Crystal record: VGaO3 (R32)

VGaO3 was built from VFeO3 (C2; itself made from V2O3 by substitution) by replacing Fe by Mn, then replacing Mn by Ga.

Method
PBEsol: plane-wave DFT (VASP), gave the structure
PET-OMat-S: machine-learned potential, relaxed for itself

Computing times, on virtual CPUs of a shared server
Method | k-points | One run
PBEsol (VASP) | 7×7×7 | 2.5 min on 4 CPUs
PET-OMat-S | n/a | under 1 s on 1 CPU
One run is the wall time to compute the 10-atom cell from scratch, at fixed geometry with those k-points, plus any analysis of its bands, orbitals and charges, which differs between methods.

The density of states is a broadened average over interpolated bands, and can be 20% or more from the value at the Fermi level itself. PBEsol often misses the gap of magnetic compounds like this one. Bulk VGaO3 was computed with parallel spins. At its relaxed geometry under PBEsol, one antiparallel start ends about 150 meV per magnetic atom higher, and no other order was tried.

Structure
The crystal is trigonal (R32). Its primitive cell in fractional coordinates:
a, b, c = 5.033, 5.033, 5.337 Å; α, β, γ = 118.13°, 118.13°, 60°
O 0.9427 0.0573 0
O 0.0557 0.9443 0.5
O 0.4443 0.25 0.5
O 0.5573 0.75 0
O 0.25 0.4427 0
O 0.75 0.5557 0.5
V 0.1487 0.6487 0.6961
V 0.3513 0.8513 0.3039
Ga 0.8544 0.3544 0.8133
Ga 0.6456 0.1456 0.1867

Properties
Formation energy (eV/atom): PBEsol gives −2.104
Spin moment per atom (μB): PBEsol gives 0.40
Volume per atom (Å³): PBEsol gives 9.82, PET-OMat-S gives 10.44
Bulk modulus (GPa): PET-OMat-S gives 195
Density of states within 0.4 eV of E_F (states/eV per atom): PBEsol gives 0.42

It has no band gap in PBEsol, and the states at the Fermi level are mainly V d.

Stability
At 0 K, PET-OMat-S finds no imaginary vibration in a supercell of 80 atoms.